Relaxed structures: W2V2S7Se

One point defect at a time was put into W2V2S7Se: V vacancy (next to 6 S); V-on-W antisite (site 2 of 2). The perfect cell has 36 atoms. Its lattice was held, and the atoms relaxed.

W2V2S7Se (P3m1), spin-polarized, relaxed in r2SCAN+D3(BJ):
{"group": "P3m1", "cell": {"a": 3.184, "c": 24.608}, "sites": [["S", "1b", "1/3", "2/3", 0.0646], ["S", "1b", "1/3", "2/3", 0.1842], ["S", "1b", "1/3", "2/3", 0.5602], ["S", "1b", "1/3", "2/3", 0.6866], ["S", "1c", "2/3", "1/3", 0.309], ["S", "1c", "2/3", "1/3", 0.4353], ["S", "1c", "2/3", "1/3", 0.9412], ["Se", "1c", "2/3", "1/3", 0.8159], ["V", "1b", "1/3", "2/3", 0.8831], ["V", "1c", "2/3", "1/3", 0.1243], ["W", "1b", "1/3", "2/3", 0.3722], ["W", "1c", "2/3", "1/3", 0.6234]]}

A neutral V vacancy (next to 6 S) in W2V2S7Se (P3m1), 36-atom cell, spin-polarized, relaxed in r2SCAN+D3(BJ):
{"group": "P31m", "cell": {"a": 5.515, "c": 24.608}, "sites": [["S", "1a", 0, 0, 0.0602], ["S", "1a", 0, 0, 0.562], ["S", "1a", 0, 0, 0.6889], ["S", "2b", "1/3", "2/3", 0.0599], ["S", "2b", "1/3", "2/3", 0.562], ["S", "2b", "1/3", "2/3", 0.688], ["S", "3c", 0, 0.3247, 0.9369], ["S", "3c", 0, 0.3333, 0.4389], ["S", "3c", 0, 0.3333, 0.3126], ["S", "3c", 0, 0.5167, 0.8158], ["Se", "1a", 0, 0, 0.1853], ["Se", "2b", "1/3", "2/3", 0.1853], ["V", "2b", "1/3", "2/3", 0.8881], ["V", "3c", 0, 0.3335, 0.1183], ["W", "1a", 0, 0, 0.3758], ["W", "2b", "1/3", "2/3", 0.3758], ["W", "3c", 0, 0.3329, 0.6251]]}

A neutral V vacancy (next to 6 S) in W2V2S7Se (P3m1), 36-atom cell, spin-polarized, relaxed in rVV10:
{"group": "P31m", "cell": {"a": 5.594, "c": 24.723}, "sites": [["S", "1a", 0, 0, 0.0593], ["S", "1a", 0, 0, 0.5614], ["S", "1a", 0, 0, 0.6896], ["S", "2b", "1/3", "2/3", 0.059], ["S", "2b", "1/3", "2/3", 0.5614], ["S", "2b", "1/3", "2/3", 0.6887], ["S", "3c", 0, 0.3237, 0.9372], ["S", "3c", 0, 0.3333, 0.4399], ["S", "3c", 0, 0.3333, 0.3123], ["S", "3c", 0, 0.5174, 0.8154], ["Se", "1a", 0, 0, 0.1857], ["Se", "2b", "1/3", "2/3", 0.1857], ["V", "2b", "1/3", "2/3", 0.8883], ["V", "3c", 0, 0.3335, 0.1175], ["W", "1a", 0, 0, 0.3761], ["W", "2b", "1/3", "2/3", 0.3761], ["W", "3c", 0, 0.3329, 0.6252]]}

A neutral V-on-W antisite (site 2 of 2) in W2V2S7Se (P3m1), 36-atom cell, spin-polarized, relaxed in r2SCAN+D3(BJ):
{"group": "P31m", "cell": {"a": 5.515, "c": 24.608}, "sites": [["S", "1a", 0, 0, 0.0605], ["S", "1a", 0, 0, 0.563], ["S", "1a", 0, 0, 0.6893], ["S", "2b", "1/3", "2/3", 0.0606], ["S", "2b", "1/3", "2/3", 0.5629], ["S", "2b", "1/3", "2/3", 0.6893], ["S", "3c", 0, 0.3272, 0.4379], ["S", "3c", 0, 0.3272, 0.3149], ["S", "3c", 0, 0.3333, 0.8158], ["S", "3c", 0, 0.3333, 0.9356], ["Se", "1a", 0, 0, 0.1859], ["Se", "2b", "1/3", "2/3", 0.186], ["V", "1a", 0, 0, 0.3764], ["V", "1a", 0, 0, 0.8757], ["V", "2b", "1/3", "2/3", 0.8757], ["V", "3c", 0, 0.3334, 0.1188], ["W", "2b", "1/3", "2/3", 0.3765], ["W", "3c", 0, 0.3334, 0.6261]]}

A neutral V-on-W antisite (site 2 of 2) in W2V2S7Se (P3m1), 36-atom cell, spin-polarized, relaxed in rVV10:
{"group": "P31m", "cell": {"a": 5.594, "c": 24.723}, "sites": [["S", "1a", 0, 0, 0.0593], ["S", "1a", 0, 0, 0.5631], ["S", "1a", 0, 0, 0.6907], ["S", "2b", "1/3", "2/3", 0.0594], ["S", "2b", "1/3", "2/3", 0.563], ["S", "2b", "1/3", "2/3", 0.6907], ["S", "3c", 0, 0.3272, 0.4388], ["S", "3c", 0, 0.3272, 0.3144], ["S", "3c", 0, "1/3", 0.9358], ["S", "3c", 0, 0.3333, 0.8153], ["Se", "1a", 0, 0, 0.1858], ["Se", "2b", "1/3", "2/3", 0.186], ["V", "1a", 0, 0, 0.3766], ["V", "1a", 0, 0, 0.8756], ["V", "2b", "1/3", "2/3", 0.8756], ["V", "3c", 0, 0.3334, 0.1174], ["W", "2b", "1/3", "2/3", 0.3766], ["W", "3c", 0, 0.3334, 0.6269]]}
